Computed properties of In2AsAlSb4 (Pm)

This crystal was modelled from In2GaAlP4 (Pm; itself made from InP by substitution) by replacing P by Sb, then replacing Ga by As.

We optimised the atoms and lattice with plane-wave r2SCAN in our DFT code, keeping the symmetry. For comparison we relaxed it with PBEsol (our DFT code), the machine-learned potential PET-MAD-S 1.6 and TM (VASP).

Computing times, on virtual CPUs of a shared AMD EPYC server
Method | k-points | One run
r2SCAN (our DFT code) | 5×9×5 | 2.6 min on 1 CPU
PBEsol (our DFT code) | 5×9×5 | 1.7 min on 1 CPU
r2SCAN+SOC (our DFT code) | 5×9×5 | 3.3 min on 16 CPUs
TM (VASP) | 5×9×5 | not given
HSEsol (VASP) | 3×5×3 | not given
HSE06 (VASP) | 6×8×6 | not given
PET-MAD-S 1.6 | n/a | under 1 s on 1 CPU
One run is the wall time to compute the 8-atom cell from scratch, at fixed geometry with those k-points, plus any analysis of its bands, orbitals and charges, which differs between methods. HSE06 (VASP) takes its exact exchange from every second k-point along each axis.

TM is Tao and Mo's meta-GGA, which comes from an expansion of the density matrix. The density of states is a broadened average over interpolated bands, and can be 20% or more from the value at the Fermi level itself.

The crystal is monoclinic (Pm). Its primitive cell in extended XYZ format, in Å:
8
Lattice="0 -2.7435 -7.0434 -4.5527 0 0 0 8.259 -0.0038" pbc="T T T"
Al 0 2.704 -3.613
Sb -2.276 3.859 -2.849
Sb 0 0.168 -2.758
Sb 0 2.792 -6.251
Sb -2.276 -1.281 -5.959
As -2.276 6.912 -3.279
In 0 5.556 -6.939
In -2.276 4.108 -0.065

Property | Method and value
Formation energy (eV/atom) | r2SCAN gives −0.067, PBEsol gives 0.054, PET-MAD-S 1.6 gives −0.058, TM gives 0.105
Volume per atom (Å³) | r2SCAN gives 33.11, PBEsol gives 32.45, PET-MAD-S 1.6 gives 33.11, TM gives 31.71
Bulk modulus (GPa) | PET-MAD-S 1.6 gives 40
Density of states at E_F (states/eV per atom) | r2SCAN gives 0.05, PBEsol gives 0.09, TM gives 0.07
Highest phonon at Γ (cm⁻¹) | r2SCAN gives 316, PBEsol gives 313, PET-MAD-S 1.6 gives 309

It has no band gap in r2SCAN. It has none in HSE06 either.

At 0 K, r2SCAN finds no imaginary vibration at the zone centre, though PET-MAD-S 1.6 finds a vibration that is very soft or unstable.